Orthorhombic Ru2NS from first principles

Ru2NS was modelled from Ru2PS (Pmm2; itself made from TaS by substitution) by replacing P by N.

How was it computed?
The geometry is from LDA (420 eV cutoff) under symmetry constraints.

Computing times, on virtual CPUs of a shared Intel Xeon (Granite Rapids) server
Method | k-points | One run
LDA | 11×12×6 | 51 s on 1 CPU
One run is the wall time to compute the 4-atom cell from scratch, at fixed geometry with those k-points, plus any analysis of its bands, orbitals and charges, which differs between methods.

A machine-learned potential finds that this structure, once disturbed, distorts and gains at least 230 meV per atom. The density of states is a broadened average over interpolated bands, and can be 20% or more from the value at the Fermi level itself. The formation energy's elemental references include the S8 molecule. The Fermi velocity is from interpolated bands, which at times puts it 10 to 20% too low.

Where are the atoms?
The crystal is orthorhombic (Pmm2). Its primitive cell in POSCAR format:
Ru2NS
1.0
2.8914 0 0
0 2.7327 0
0 0 5.954
N S Ru
1 1 2
Direct
0 0.5 0.9929
0.5 0.5 0.5042
0 0 0.2788
0.5 0 0.8908

What does the calculation predict?
Property | LDA
Formation energy (eV/atom) | 0.164
Volume per atom (Å³) | 11.76
Density of states at E_F (states/eV per atom) | 0.56
Mean Fermi velocity (10⁵ m/s) | 3.5

It has no band gap in LDA, and the states at the Fermi level are mainly Ru d. The machine-learned potential SevenNet-0 has no result, as it relaxes the crystal to another structure.

What is known of its stability?
In LDA it is unstable against its elements.